Relaxed structures: Cr2Ru

One point defect at a time was put into Cr2Ru: Ru vacancy; Cr-on-Ru antisite. The perfect cell has 24 atoms. Its lattice was held, and the atoms relaxed.

Cr2Ru (Fd-3m), relaxed in MS2 (VASP):
{"group": "Fd-3m", "origin": 2, "cell": {"a": 6.571}, "sites": [["Cr", "16d", 0, 0, 0.5], ["Ru", "8a", 0.125, 0.125, 0.125]]}

A neutral Ru vacancy in Cr2Ru (Fd-3m), 24-atom cell, relaxed in r2SCAN (our DFT code):
{"group": "P-43m", "cell": {"a": 6.617}, "sites": [["Cr", "4e", 0.3757, 0.3757, 0.6243], ["Cr", "12i", 0.1254, 0.1254, 0.6252], ["Ru", "3c", 0, 0.5, 0.5], ["Ru", "4e", 0.2465, 0.2465, 0.2465]]}

A neutral Ru vacancy in Cr2Ru (Fd-3m), 24-atom cell, relaxed in PBEsol (our DFT code):
{"group": "P-43m", "cell": {"a": 6.588}, "sites": [["Cr", "4e", 0.3754, 0.3754, 0.6246], ["Cr", "12i", 0.1255, 0.1255, 0.6256], ["Ru", "3c", 0, 0.5, 0.5], ["Ru", "4e", 0.2477, 0.2477, 0.2477]]}

A neutral Ru vacancy in Cr2Ru (Fd-3m), 24-atom cell, relaxed in MS2 (VASP):
{"group": "P-43m", "cell": {"a": 6.571}, "sites": [["Cr", "4e", 0.3757, 0.3757, 0.6243], ["Cr", "12i", 0.1249, 0.1249, 0.6247], ["Ru", "3c", 0, 0.5, 0.5], ["Ru", "4e", 0.2467, 0.2467, 0.2467]]}

A neutral Cr-on-Ru antisite in Cr2Ru (Fd-3m), 24-atom cell, relaxed in r2SCAN (our DFT code):
{"group": "P-43m", "cell": {"a": 6.617}, "sites": [["Cr", "1a", 0, 0, 0], ["Cr", "4e", 0.3754, 0.3754, 0.6246], ["Cr", "12i", 0.1255, 0.1255, 0.6259], ["Ru", "3c", 0, 0.5, 0.5], ["Ru", "4e", 0.2488, 0.2488, 0.2488]]}

A neutral Cr-on-Ru antisite in Cr2Ru (Fd-3m), 24-atom cell, relaxed in PBEsol (our DFT code):
{"group": "P-43m", "cell": {"a": 6.588}, "sites": [["Cr", "1a", 0, 0, 0], ["Cr", "4e", 0.3753, 0.3753, 0.6247], ["Cr", "12i", 0.1253, 0.1253, 0.626], ["Ru", "3c", 0, 0.5, 0.5], ["Ru", "4e", 0.2488, 0.2488, 0.2488]]}

A neutral Cr-on-Ru antisite in Cr2Ru (Fd-3m), 24-atom cell, relaxed in MS2 (VASP):
{"group": "P-43m", "cell": {"a": 6.571}, "sites": [["Cr", "1a", 0, 0, 0], ["Cr", "4e", 0.3753, 0.3753, 0.6247], ["Cr", "12i", 0.1254, 0.1254, 0.626], ["Ru", "3c", 0, 0.5, 0.5], ["Ru", "4e", 0.2494, 0.2494, 0.2494]]}
